BiAlS3 (P21/m)

BiAlS3 was derived from BiInS3 (P21/m) by replacing In by Al.

Method
Structure relaxed by PBEsol in the program GPAW. Also run on that structure: the hybrid PBE0@PBE (GPAW) and PBE (VASP). Relaxed separately: the machine-learned potential PET-OMat-S.

Computing times, on virtual CPUs of a shared server
Method | k-points | One run
PBEsol (GPAW) | 4×7×3 | 1.9 min on 2 CPUs
PBE (VASP) | 4×7×3 | not given
PBE0@PBE (GPAW) | 2×4×2 | 1.9 min on 2 CPUs
PET-OMat-S | n/a | under 1 s on 1 CPU
One run is the wall time to compute the 10-atom cell from scratch, at fixed geometry with those k-points, plus any analysis of its bands, orbitals and charges, which differs between methods.

The cell's proportions changed by 28% as it relaxed. Spin-orbit coupling is left out of the properties listed below, though the crystal holds Bi. The formation energy's elemental references include the S8 molecule. In PBEsol, the valence edge lies off the points of symmetry and was only roughly located, which at times puts the hole mass 10% or more off.

Structure
{"space_group": "P21/m (No. 11)", "abc_angstrom": [6.014, 3.646, 10.628], "angles": [90, 99.18, 90], "sites": [["S", "2e", 0.2248, 0.25, 0.4351], ["S", "2e", 0.6171, 0.25, 0.1307], ["S", "2e", 0.124, 0.75, 0.1175], ["Al", "2e", 0.7413, 0.75, 0.0029], ["Bi", "2e", 0.5514, 0.25, 0.6681]]}

Al has 6 S at 2.38 to 2.46 Å; Bi has 6 S at 2.61 to 3.10 Å.

Properties
Property | Method and value
Band gap (eV) | PBEsol gives 1.35, PBE0@PBE gives 2.76, PBE gives 1.46
Formation energy (eV/atom) | PBEsol gives −0.730, PET-OMat-S gives −0.674
Volume per atom (Å³) | PBEsol gives 23.01, PET-OMat-S gives 24.04
Bulk modulus (GPa) | PET-OMat-S gives 41
Harmonic-mean electron mass (m_e) | PBEsol gives 0.410
Harmonic-mean hole mass (m_e) | PBEsol gives 0.50

In PBEsol the gap is nearly direct; the valence edge is mainly S p.

Stability
At 0 K, PET-OMat-S finds no imaginary vibration in a supercell of 80 atoms.